Relaxed structures: Ga5AlAs4Sb2

In Ga5AlAs4Sb2, every As atom was replaced by N or P. Each began in the structure of Ga5AlAs4Sb2, and the atoms and the lattice relaxed within its symmetry.

Ga5AlN4Sb2 (P3m1), unstable to distortion according to a learned potential, relaxed in PBEsol (VASP):
{"group": "P3m1", "cell": {"a": 3.14, "c": 22.336}, "sites": [["Al", "1a", 0, 0, 0.8204], ["Ga", "1a", 0, 0, 0.2036], ["Ga", "1a", 0, 0, 0.4382], ["Ga", "1c", "2/3", "1/3", 0.0851], ["Ga", "1c", "2/3", "1/3", 0.3203], ["Ga", "1c", "2/3", "1/3", 0.7048], ["N", "1a", 0, 0, 0.2908], ["N", "1c", "2/3", "1/3", 0.1743], ["N", "1c", "2/3", "1/3", 0.4075], ["N", "1c", "2/3", "1/3", 0.7972], ["Sb", "1a", 0, 0, 0.5594], ["Sb", "1a", 0, 0, 0.9464]]}

Ga5AlP4Sb2 (P3m1), relaxed in PBEsol (VASP):
{"group": "P3m1", "cell": {"a": 3.991, "c": 19.827}, "sites": [["Al", "1a", 0, 0, 0.8272], ["Ga", "1a", 0, 0, 0.1722], ["Ga", "1a", 0, 0, 0.4844], ["Ga", "1c", "2/3", "1/3", 0.0169], ["Ga", "1c", "2/3", "1/3", 0.3285], ["Ga", "1c", "2/3", "1/3", 0.6724], ["P", "1a", 0, 0, 0.2919], ["P", "1c", "2/3", "1/3", 0.1352], ["P", "1c", "2/3", "1/3", 0.4484], ["P", "1c", "2/3", "1/3", 0.7914], ["Sb", "1a", 0, 0, 0.618], ["Sb", "1a", 0, 0, 0.9617]]}

Ga5AlP4Sb2 (P3m1), held on the lattice of Ga5AlAs4Sb2, relaxed in r2SCAN (VASP):
{"group": "P3m1", "cell": {"a": 4.109, "c": 20.364}, "sites": [["Al", "1a", 0, 0, 0.8275], ["Ga", "1a", 0, 0, 0.1717], ["Ga", "1a", 0, 0, 0.4853], ["Ga", "1c", "2/3", "1/3", 0.0157], ["Ga", "1c", "2/3", "1/3", 0.3287], ["Ga", "1c", "2/3", "1/3", 0.6721], ["P", "1a", 0, 0, 0.2912], ["P", "1c", "2/3", "1/3", 0.134], ["P", "1c", "2/3", "1/3", 0.4484], ["P", "1c", "2/3", "1/3", 0.7913], ["Sb", "1a", 0, 0, 0.6197], ["Sb", "1a", 0, 0, 0.9625]]}

Ga5AlP4Sb2 (P3m1), held on the lattice of Ga5AlAs4Sb2, relaxed in PBEsol (VASP):
{"group": "P3m1", "cell": {"a": 4.103, "c": 20.323}, "sites": [["Al", "1a", 0, 0, 0.8274], ["Ga", "1a", 0, 0, 0.1721], ["Ga", "1a", 0, 0, 0.4845], ["Ga", "1c", "2/3", "1/3", 0.0165], ["Ga", "1c", "2/3", "1/3", 0.3282], ["Ga", "1c", "2/3", "1/3", 0.6721], ["P", "1a", 0, 0, 0.2915], ["P", "1c", "2/3", "1/3", 0.1346], ["P", "1c", "2/3", "1/3", 0.4481], ["P", "1c", "2/3", "1/3", 0.7912], ["Sb", "1a", 0, 0, 0.6192], ["Sb", "1a", 0, 0, 0.9626]]}
